Relaxed structures: Cd4Hg2SeS5

Biaxial strain was applied to Cd4Hg2SeS5 in the (11-20) plane. Positive strain is tensile. Indices refer to the conventional cell of the ordered crystal (P3m1). The atoms and the rest of the lattice relaxed, so that the only stress is the imposed one.

Cd4Hg2SeS5 (P3m1), +1.5% biaxial strain in the (11-20) plane, relaxed in PBEsol:
{"group": "Cm", "cell": {"a": 7.315, "b": 4.099, "c": 20.679, "beta": 90.0}, "sites": [["Cd", "2a", 0.0028, 0, 0.0049], ["Cd", "2a", 0.1683, 0.5, 0.8273], ["Cd", "2a", 0.3345, 0, 0.6642], ["Cd", "2a", 0.3353, 0, 0.1686], ["Hg", "2a", 0.0027, 0, 0.499], ["Hg", "2a", 0.1697, 0.5, 0.3329], ["S", "2a", 0.1638, 0.5, 0.7048], ["S", "2a", 0.1646, 0.5, 0.209], ["S", "2a", 0.331, 0, 0.5414], ["S", "2a", 0.332, 0, 0.0456], ["S", "2a", 0.498, 0.5, 0.3755], ["Se", "2a", 0.4972, 0.5, 0.8768]]}

Cd4Hg2SeS5 (P3m1), +3% biaxial strain in the (11-20) plane, relaxed in PBEsol:
{"group": "Cm", "cell": {"a": 7.423, "b": 4.038, "c": 20.985, "beta": 90.0}, "sites": [["Cd", "2a", 0.0048, 0, 0.0046], ["Cd", "2a", 0.1696, 0.5, 0.8267], ["Cd", "2a", 0.3351, 0, 0.6636], ["Cd", "2a", 0.3373, 0, 0.1683], ["Hg", "2a", 0.005, 0, 0.4984], ["Hg", "2a", 0.1733, 0.5, 0.3325], ["S", "2a", 0.161, 0.5, 0.7054], ["S", "2a", 0.1631, 0.5, 0.2096], ["S", "2a", 0.3288, 0, 0.5418], ["S", "2a", 0.3305, 0, 0.0461], ["S", "2a", 0.4969, 0.5, 0.3759], ["Se", "2a", 0.4945, 0.5, 0.8772]]}

Cd4Hg2SeS5 (P3m1), +4.5% biaxial strain in the (11-20) plane, relaxed in PBEsol:
{"group": "Cm", "cell": {"a": 7.532, "b": 3.983, "c": 21.291, "beta": 90.0}, "sites": [["Cd", "2a", 0.0064, 0, 0.0043], ["Cd", "2a", 0.1708, 0.5, 0.8262], ["Cd", "2a", 0.3357, 0, 0.6631], ["Cd", "2a", 0.3392, 0, 0.1681], ["Hg", "2a", 0.0068, 0, 0.4979], ["Hg", "2a", 0.1761, 0.5, 0.3322], ["S", "2a", 0.1587, 0.5, 0.7058], ["S", "2a", 0.1621, 0.5, 0.2101], ["S", "2a", 0.3269, 0, 0.5421], ["S", "2a", 0.3293, 0, 0.0465], ["S", "2a", 0.4958, 0.5, 0.3763], ["Se", "2a", 0.4923, 0.5, 0.8774]]}

Cd4Hg2SeS5 (P3m1), +4.5% biaxial strain in the (11-20) plane, other dimensions held, relaxed in PBEsol:
{"group": "Cm", "cell": {"a": 7.532, "b": 4.161, "c": 21.291, "beta": 90.0}, "sites": [["Cd", "2a", 0.003, 0, 0.0048], ["Cd", "2a", 0.1692, 0.5, 0.8272], ["Cd", "2a", 0.3345, 0, 0.664], ["Cd", "2a", 0.3362, 0, 0.1686], ["Hg", "2a", 0.0018, 0, 0.4989], ["Hg", "2a", 0.17, 0.5, 0.333], ["S", "2a", 0.1635, 0.5, 0.7051], ["S", "2a", 0.1651, 0.5, 0.2093], ["S", "2a", 0.3301, 0, 0.5414], ["S", "2a", 0.3319, 0, 0.0457], ["S", "2a", 0.4979, 0.5, 0.3756], ["Se", "2a", 0.4969, 0.5, 0.8763]]}
